Relaxed structures: Pb2BiVO6

In Pb2BiVO6, every V atom was replaced by As, Nb or Ta. Each began in the structure of Pb2BiVO6, and the atoms and the lattice relaxed within its symmetry.

Pb2BiNbO6 (P4/mmm), unstable to distortion according to a learned potential, relaxed in PBEsol (GPAW):
{"group": "P4/mmm", "cell": {"a": 4.211, "c": 8.405}, "sites": [["Bi", "1d", 0.5, 0.5, 0.5], ["Nb", "1c", 0.5, 0.5, 0], ["O", "2e", 0, 0.5, 0.5], ["O", "2f", 0, 0.5, 0], ["O", "2h", 0.5, 0.5, 0.2275], ["Pb", "2g", 0, 0, 0.2472]]}
